BeHg4SSe4 (R3m)

BeHg4SSe4 was modelled from BeCd4SSe4 (R3m; itself made from CdSe by substitution) by replacing Cd by Zn, then replacing Zn by Hg.

Method
We optimised the atoms and lattice with plane-wave r2SCAN in our DFT code, keeping the symmetry. For comparison we relaxed it with the hybrid HSE06 (our DFT code) and PBEsol (our DFT code).

Computing times, on virtual CPUs of a shared AMD EPYC server
Method | k-points | One run
r2SCAN (our DFT code) | 7×7×7 | 4.3 min on 1 CPU
PBEsol (our DFT code) | 7×7×7 | 2.7 min on 1 CPU
r2SCAN+SOC (our DFT code) | 7×7×7 | 3.3 min on 8 CPUs
MN15 (VASP) | 4×4×4 | not given
HSE06 (our DFT code) | 4×4×4 | 2.8 min on 4 CPUs
One run is the wall time to compute the 10-atom cell from scratch, at fixed geometry with those k-points, plus any analysis of its bands, orbitals and charges, which differs between methods. Semilocal runs correct the energies, forces and stresses of HSE06 (our DFT code) for a coarse k-mesh, and a single run's time leaves them out.

Spin-orbit coupling is left out of the properties listed below, though the crystal holds Hg. The formation energy's elemental references include the S8 molecule. The HSE06 k-mesh is coarse, which can put its gap about 0.1 eV off.

Properties
Band gap (eV): r2SCAN gives 0.00, HSE06 gives 0.31, PBEsol gives 0.00
Formation energy (eV/atom): r2SCAN gives −0.307, HSE06 gives −0.346, PBEsol gives −0.250
Volume per atom (Å³): r2SCAN gives 26.25, HSE06 gives 26.19, PBEsol gives 25.63
Harmonic-mean electron mass (m_e): HSE06 gives 0.040
Harmonic-mean hole mass (m_e): HSE06 gives 0.10

It has no band gap in r2SCAN. MN15 typically makes a semiconductor's gap 1.1 eV too wide. The hybrid MN15 in the program VASP disagrees on the band gap, giving 1.45 eV.

Stability
At 0 K, r2SCAN finds no imaginary vibration at the zone centre.

Structure
The crystal is trigonal (R3m). Its primitive cell in fractional coordinates:
a, b, c = 4.172, 4.172, 17.586 Å; α, β, γ = 96.81°, 90°, 120°
Be 0.2004 0.4008 0.6012
S 0.9471 0.8941 0.8412
Se 0.3497 0.6994 0.0492
Se 0.7543 0.5087 0.263
Se 0.1586 0.3171 0.4757
Se 0.5451 0.0901 0.6352
Hg 0.9951 0.9902 0.9853
Hg 0.3997 0.7995 0.1992
Hg 0.8043 0.6086 0.4129
Hg 0.5957 0.1914 0.7871